Relaxed structures: CoNi4Al5

Films of CoNi4Al5 were cut with (100) or (110) faces. Each has the bulk's composition, and bare surfaces. Indices refer to the conventional cell of the ordered crystal (C2/m). On the cubic axes of the simpler crystal in which Co and Ni aren't told apart, (100) is of the type {211} and (110) is of the type {321}. The in-plane lattice was held at the bulk's, and all atoms relaxed.

CoNi4Al5 (C2/m), relaxed in PBEsol:
{"group": "C2/m", "cell": {"a": 12.161, "b": 4.029, "c": 4.944, "beta": 106.02}, "sites": [["Al", "2a", 0, 0, 0], ["Al", "4i", 0.0992, 0.5, 0.3991], ["Al", "4i", 0.1996, 0, 0.7972], ["Co", "2c", 0, 0, 0.5], ["Ni", "4i", 0.1011, 0.5, 0.8949], ["Ni", "4i", 0.1971, 0, 0.2973]]}

CoNi4Al5 (C2/m), relaxed in r2SCAN+rVV10:
{"group": "C2/m", "cell": {"a": 12.143, "b": 4.022, "c": 4.935, "beta": 106.04}, "sites": [["Al", "2a", 0, 0, 0], ["Al", "4i", 0.0994, 0.5, 0.399], ["Al", "4i", 0.1998, 0, 0.7975], ["Co", "2c", 0, 0, 0.5], ["Ni", "4i", 0.1008, 0.5, 0.8938], ["Ni", "4i", 0.1968, 0, 0.2972]]}

The (100) surface of CoNi4Al5 (C2/m), 11.7 Å film, relaxed in r2SCAN:
20
Lattice="4.0303 0 0 0 4.9453 0 0 0 23.5103" pbc="T T F"
Al 2.015 0.009 6.567
Ni 2.015 2.43 6.708
Al 0 3.327 7.587
Ni 0 0.865 7.656
Co 2.015 4.155 8.841
Al 2.015 1.68 8.894
Al 0 0.056 9.974
Ni 0 2.57 9.992
Ni 2.015 0.855 11.167
Al 2.015 3.343 11.178
Al 0 1.692 12.332
Ni 0 4.181 12.343
Al 2.015 0.034 13.537
Ni 2.015 2.465 13.519
Al 0 3.355 14.617
Co 0 0.88 14.669
Al 2.015 1.708 15.923
Ni 2.015 4.17 15.855
Ni 0 2.605 16.802
Al 0 0.081 16.944

The (100) surface of CoNi4Al5 (C2/m), 11.7 Å film, relaxed in PBEsol:
20
Lattice="4.0294 0 0 0 4.9443 0 0 0 23.5103" pbc="T T F"
Al 2.015 0.011 6.563
Ni 2.015 2.43 6.714
Al 0 3.329 7.589
Ni 0 0.872 7.653
Co 2.015 4.152 8.843
Al 2.015 1.676 8.898
Al 0 0.054 9.97
Ni 0 2.565 9.995
Ni 2.015 0.852 11.174
Al 2.015 3.342 11.177
Al 0 1.692 12.333
Ni 0 4.182 12.337
Al 2.015 0.035 13.541
Ni 2.015 2.469 13.515
Al 0 3.358 14.612
Co 0 0.882 14.667
Al 2.015 1.705 15.921
Ni 2.015 4.162 15.857
Ni 0 2.604 16.797
Al 0 0.079 16.947

The (100) surface of CoNi4Al5 (C2/m), 11.7 Å film, relaxed in r2SCAN+rVV10:
20
Lattice="4.0219 0 0 0 4.9348 0 0 0 23.5103" pbc="T T F"
Al 2.011 0.005 6.566
Ni 2.011 2.422 6.715
Al 0 3.319 7.593
Ni 0 0.862 7.665
Co 2.011 4.146 8.845
Al 2.011 1.676 8.898
Al 0 0.055 9.978
Ni 0 2.564 9.995
Ni 2.011 0.853 11.169
Al 2.011 3.336 11.179
Al 0 1.688 12.331
Ni 0 4.171 12.342
Al 2.011 0.034 13.532
Ni 2.011 2.461 13.515
Al 0 3.349 14.612
Co 0 0.878 14.665
Ni 2.011 4.163 15.846
Al 2.011 1.706 15.917
Ni 0 2.603 16.795
Al 0 0.084 16.944

The (110) surface of CoNi4Al5 (C2/m), 7.6 Å film, relaxed in r2SCAN:
20
Lattice="4.9453 -0.0011 0 -1.6797 6.1851 0 0 0 19.8635" pbc="T T F"
Al 1.631 5.756 6.568
Ni -0.784 5.63 6.714
Al 3.279 3.481 7.177
Ni 0.826 3.596 7.398
Al 0.022 1.354 7.865
Co 2.469 1.352 8.034
Al -0.003 5.318 8.843
Ni 2.472 5.357 8.817
Ni -0.818 3.055 9.544
Al 1.667 3.061 9.567
Ni 0.817 0.886 10.319
Al 3.277 0.879 10.296
Ni 0.793 4.769 11.047
Al 3.268 4.807 11.02
Co 2.475 2.589 11.83
Al -0.023 2.587 11.999
Ni 4.118 0.345 12.465
Al 1.665 0.46 12.687
Ni -0.897 4.496 13.15
Al 1.634 4.37 13.295

The (110) surface of CoNi4Al5 (C2/m), 7.6 Å film, relaxed in PBEsol:
20
Lattice="4.9443 -0.0001 0 -1.6781 6.1819 0 0 0 19.8635" pbc="T T F"
Al 1.627 5.759 6.561
Ni -0.786 5.624 6.718
Al 3.274 3.473 7.17
Ni 0.821 3.599 7.397
Al 0.024 1.355 7.864
Co 2.468 1.35 8.034
Al -0.002 5.317 8.85
Ni 2.472 5.352 8.812
Ni -0.815 3.052 9.541
Al 1.667 3.06 9.567
Ni 0.815 0.888 10.323
Al 3.277 0.879 10.296
Al 3.268 4.805 11.014
Ni 0.794 4.769 11.051
Co 2.476 2.589 11.829
Al -0.024 2.585 11.999
Ni 4.123 0.34 12.466
Al 1.67 0.467 12.693
Ni -0.892 4.497 13.145
Al 1.639 4.362 13.302

The (110) surface of CoNi4Al5 (C2/m), 7.6 Å film, relaxed in r2SCAN+rVV10:
20
Lattice="4.9348 -0.0012 0 -1.6763 6.1721 0 0 0 19.8635" pbc="T T F"
Al 1.63 5.746 6.564
Ni -0.779 5.62 6.719
Al 3.273 3.471 7.174
Ni 0.826 3.589 7.402
Al 0.022 1.352 7.869
Co 2.464 1.348 8.038
Al -0.003 5.306 8.846
Ni 2.467 5.344 8.816
Ni -0.816 3.05 9.544
Al 1.663 3.055 9.568
Ni 0.815 0.884 10.32
Al 3.271 0.877 10.296
Ni 0.791 4.76 11.048
Al 3.26 4.798 11.017
Co 2.47 2.584 11.825
Al -0.023 2.581 11.995
Ni 4.108 0.343 12.462
Al 1.66 0.461 12.69
Ni -0.898 4.486 13.145
Al 1.627 4.358 13.299
